Relaxed structures: La2CoAg

Films of La2CoAg with (010) faces were cut to different thicknesses. Each has the bulk's composition, and bare surfaces. Indices refer to the conventional cell of the ordered crystal (P21/m). The in-plane lattice was held at the bulk's, and all atoms relaxed.

La2CoAg (P21/m), relaxed in r2SCAN+rVV10:
{"group": "P2_1/m", "cell": {"a": 5.796, "b": 4.542, "c": 8.051, "beta": 110.35}, "sites": [["Ag", "2e", 0.3688, 0.25, 0.5333], ["Co", "2e", 0.1477, 0.75, 0.9792], ["La", "2e", 0.0294, 0.75, 0.2567], ["La", "2e", 0.4642, 0.25, 0.1634]]}

The (010) surface of La2CoAg (P21/m), 4.5 Å film, relaxed in r2SCAN:
8
Lattice="8.0751 0.0482 0 -2.0178 5.4793 0 0 0 15.2255" pbc="T T F"
La 3.904 5.214 6.305
Ag 3.47 1.885 6.536
La 0.376 2.918 6.508
Co -1.159 4.812 7.323
Co 7.217 0.716 7.902
La 5.682 2.61 8.717
Ag 2.587 3.642 8.69
La 2.153 0.314 8.92

The (010) surface of La2CoAg (P21/m), 4.5 Å film, relaxed in PBEsol:
8
Lattice="8.0538 -0.0138 0 -2.0541 5.4101 0 0 0 15.2255" pbc="T T F"
La 3.828 5.096 6.337
Ag 3.452 1.815 6.542
La 0.374 2.821 6.546
Co -1.203 4.727 7.292
Co 7.203 0.669 7.934
La 5.625 2.576 8.679
Ag 2.548 3.582 8.684
La 2.172 0.3 8.888

The (010) surface of La2CoAg (P21/m), 4.5 Å film, relaxed in r2SCAN+rVV10:
8
Lattice="8.0477 0.0244 0 -2.0268 5.4278 0 0 0 15.2255" pbc="T T F"
La 3.899 5.124 6.258
La 0.382 2.926 6.522
Ag 3.41 1.781 6.552
Co -1.152 4.789 7.321
Co 7.173 0.663 7.905
La 5.639 2.526 8.703
Ag 2.611 3.671 8.674
La 2.122 0.328 8.967

The (010) surface of La2CoAg (P21/m), 6.7 Å film, relaxed in r2SCAN:
12
Lattice="8.0751 0.0482 0 -2.0178 5.4793 0 0 0 17.4509" pbc="T T F"
Ag 3.679 1.68 6.358
La 0.363 2.552 6.356
La 4.105 4.908 6.378
Co 5.872 5.374 7.491
Co 0.153 1.992 8.725
La 5.68 2.636 8.725
Ag 2.52 3.157 8.725
La 0.324 5.43 8.725
Co 5.872 5.374 9.96
Ag 3.679 1.68 11.093
La 0.363 2.552 11.095
La 4.105 4.908 11.073

The (010) surface of La2CoAg (P21/m), 6.7 Å film, relaxed in PBEsol:
12
Lattice="8.0538 -0.0138 0 -2.0541 5.4101 0 0 0 17.4509" pbc="T T F"
Ag 3.64 1.631 6.409
La 0.384 2.469 6.363
La 3.983 4.822 6.459
Co 5.834 5.242 7.495
Co 0.15 1.963 8.725
La 5.657 2.598 8.725
Ag 2.5 3.091 8.725
La 0.31 5.332 8.725
Co 5.834 5.242 9.956
Ag 3.64 1.631 11.042
La 3.983 4.822 10.992
La 0.384 2.469 11.088

The (010) surface of La2CoAg (P21/m), 6.7 Å film, relaxed in r2SCAN+rVV10:
12
Lattice="8.0477 0.0244 0 -2.0268 5.4278 0 0 0 17.4509" pbc="T T F"
Ag 3.645 1.626 6.365
La 0.353 2.559 6.358
La 4.082 4.835 6.368
Co 5.845 5.295 7.493
Co 0.146 1.979 8.725
La 5.651 2.57 8.725
Ag 2.512 3.133 8.725
La 0.313 5.381 8.725
Co 5.845 5.295 9.958
Ag 3.645 1.626 11.086
La 0.353 2.559 11.093
La 4.082 4.835 11.083

The (010) surface of La2CoAg (P21/m), 8.9 Å film, relaxed in r2SCAN:
16
Lattice="8.0751 0.0482 0 -2.0178 5.4793 0 0 0 19.6764" pbc="T T F"
La 3.863 5.013 6.242
Ag 3.096 1.472 6.436
La 0.155 2.965 6.445
Co 7.558 0.072 7.436
La 5.41 2.642 8.315
Ag 2.255 3.325 8.65
Co -0.288 2.099 8.711
La 1.806 0.107 9.118
La 4.251 5.42 10.558
Ag 3.802 2.203 11.027
Co 6.346 3.428 10.966
La 0.647 2.886 11.362
Co -1.5 5.456 12.24
La 5.902 2.563 13.231
Ag 2.961 4.056 13.241
La 2.194 0.514 13.435

The (010) surface of La2CoAg (P21/m), 8.9 Å film, relaxed in PBEsol:
16
Lattice="8.0538 -0.0138 0 -2.0541 5.4101 0 0 0 19.6764" pbc="T T F"
La 3.742 4.902 6.34
Ag 3.021 1.377 6.52
La 0.142 2.9 6.516
Co 7.509 0.03 7.524
La 5.355 2.565 8.315
Ag 2.233 3.242 8.687
Co -0.28 2.103 8.79
La 1.811 0.069 9.174
La 4.189 5.327 10.502
Co 6.279 3.293 10.887
Ag 3.766 2.155 10.989
La 0.645 2.831 11.361
Co -1.509 5.366 12.153
La 5.857 2.496 13.16
Ag 2.979 4.019 13.156
La 2.257 0.494 13.337

The (010) surface of La2CoAg (P21/m), 8.9 Å film, relaxed in r2SCAN+rVV10:
16
Lattice="8.0477 0.0244 0 -2.0268 5.4278 0 0 0 19.6764" pbc="T T F"
La 3.859 4.952 6.24
Ag 3.037 1.391 6.479
La 0.153 3.004 6.451
Co 7.566 0.068 7.434
La 5.39 2.588 8.31
Co -0.296 2.096 8.735
Ag 2.245 3.305 8.654
La 1.805 0.111 9.152
La 4.216 5.341 10.524
Co 6.317 3.357 10.942
Ag 3.776 2.148 11.022
La 0.631 2.864 11.366
Co -1.545 5.385 12.242
La 5.867 2.448 13.225
Ag 2.984 4.061 13.197
La 2.161 0.5 13.437
